Crystal record: V2SSe3 (Pmn21)

V2SSe3 was modelled from Sn2SSe3 (Pmn21) by replacing Sn by V.

We optimised the atoms and lattice with plane-wave r2SCAN+rVV10 in VASP, keeping the symmetry. For comparison we relaxed it with rev-vdW-DF2 (VASP).

Computing times, on virtual CPUs of a shared Intel Xeon server
Method | k-points | One run
r2SCAN+rVV10 (VASP) | 8×5×3 | not given
rev-vdW-DF2 (VASP) | 8×5×3 | not given
r2SCAN (VASP) | 8×5×3 | not given
SCAN+rVV10 (VASP) | 8×5×3 | not given
HSE06 (VASP) | 5×3×2 | not given
PBEsol+DMFT (w2dynamics) | 10×6×4 | 21 min on 8 CPUs
One run is the wall time to compute the 12-atom cell from scratch, at fixed geometry with those k-points, plus any analysis of its bands, orbitals and charges, which differs between methods. DMFT's k-points and times are for primitive cells, which can have fewer atoms, and one run covers its bands and all the iterations of its loop.

r2SCAN+rVV10 tends to overstate a metal's moments. The formation energy's elemental references include the S8 molecule. The density of states is a broadened average over interpolated bands, and can be 20% or more from the value at the Fermi level itself. Bulk V2SSe3 was computed with parallel spins. At its relaxed geometry under rev-vdW-DF2, one antiparallel start ends within 15 meV per magnetic atom, so the true order is left open. That test may not hold for r2SCAN+rVV10, which finds much larger moments.

Formation energy (eV/atom): r2SCAN+rVV10 gives −0.912, rev-vdW-DF2 gives −0.795
Spin moment per atom (μB): r2SCAN+rVV10 gives 0.36, rev-vdW-DF2 gives 0.18
Volume per atom (Å³): r2SCAN+rVV10 gives 20.09, rev-vdW-DF2 gives 19.20
Density of states within 0.4 eV of E_F (states/eV per atom): r2SCAN+rVV10 gives 0.50, rev-vdW-DF2 gives 0.62

It has no band gap in r2SCAN+rVV10, and the states at the Fermi level are mainly V d. Dynamical mean-field theory (PBEsol+DMFT in w2dynamics; U = 4.9 eV and J = 0.64 eV on V d; a static U of 3 eV on S p and 3 eV on Se p) describes the paramagnet at 600 K. Such results depend on U and J, and some true Mott insulators stay metals. The paramagnet is a Fermi liquid. It has a mass enhancement of 1.6 and no large unscreened d moment.

The crystal is orthorhombic (Pmn21). Its primitive cell in extended XYZ format, in Å:
12
Lattice="3.3353 0 0 0 5.9187 0 0 0 12.2141" pbc="T T T"
S 0 4.439 1.429
S 1.668 1.48 7.536
Se 0 0.461 4.504
Se 1.668 5.458 10.611
Se 0 2.455 10.732
Se 1.668 3.464 4.625
Se 0 4.408 7.591
Se 1.668 1.51 1.484
V 0 0.37 0.044
V 1.668 5.549 6.151
V 0 2.325 6.098
V 1.668 3.594 12.205